RuPdGa2 (Fm-3m)

The starting structure is a calculated one from the Alexandria database (agm002676800).

Our DFT code relaxed the cell in r2SCAN, with our DFT code's soft PAW datasets, plane waves to 500 eV, Gaussian smearing of 0.1 eV. A copy was also relaxed with the hybrid HSE06 (our DFT code).

Computing times, on virtual CPUs of a shared AMD EPYC server
Method | k-points | One run
r2SCAN (our DFT code) | 10×10×10 | 15 s on 1 CPU
SCAN+rVV10 (VASP) | 10×10×10 | not given
SCAN (VASP) | 10×10×10 | not given
HISS (our DFT code) | 8×8×8 | 32 s on 2 CPUs
HSE06 (our DFT code) | 8×8×8 | 32 s on 2 CPUs
One run is the wall time to compute the 4-atom cell from scratch, at fixed geometry with those k-points, plus any analysis of its bands, orbitals and charges, which differs between methods.

The plasma energy is the unscreened one, from the bands' slopes on the Fermi surface, which was sampled on a fine grid of its own, and not on the k-mesh. It is not the plasmon's energy, which is shifted by transitions between bands. Among metals that have been measured, Drude fits to optical data mostly come within 10% of such values for simple and noble metals. They are up to about 40% lower for transition metals and their compounds, and lower still for strongly correlated ones. The resistivity is only the part that phonons cause in a perfect, ordered crystal, by the Boltzmann equation with harmonic phonons and no thermal expansion. In tests, half of 74 compounds measured 1.1 to 2 times r2SCAN's value, or 1.2 to 2.1 times PBEsol's, in part from their defects. A quarter measured more, carbides often several times as much, and a few about a third less than was computed. HSE06 tends to make a metal's bands too wide and its moments too large, so a GGA is often nearer to measurement.

The crystal is cubic (Fm-3m). Its primitive cell in extended XYZ format, in Å:
4
Lattice="0 3.0274 3.0274 3.0274 0 3.0274 3.0274 3.0274 0" pbc="T T T"
Ga 1.514 1.514 1.514
Ga 4.541 4.541 4.541
Ru 0 0 0
Pd 3.027 3.027 3.027

Formation energy (eV/atom): r2SCAN gives −0.455, HSE06 gives −0.606
Volume per atom (Å³): r2SCAN gives 13.87, HSE06 gives 13.84
Resistivity from phonons at 300 K (mean over directions), in μΩ cm: r2SCAN gives 15.5
Drude plasma energy (mean over directions), in eV: r2SCAN gives 5.33

It has no band gap in r2SCAN. It has none in HISS or HSE06 either.

At 0 K, r2SCAN finds no imaginary vibration in a supercell of 256 atoms.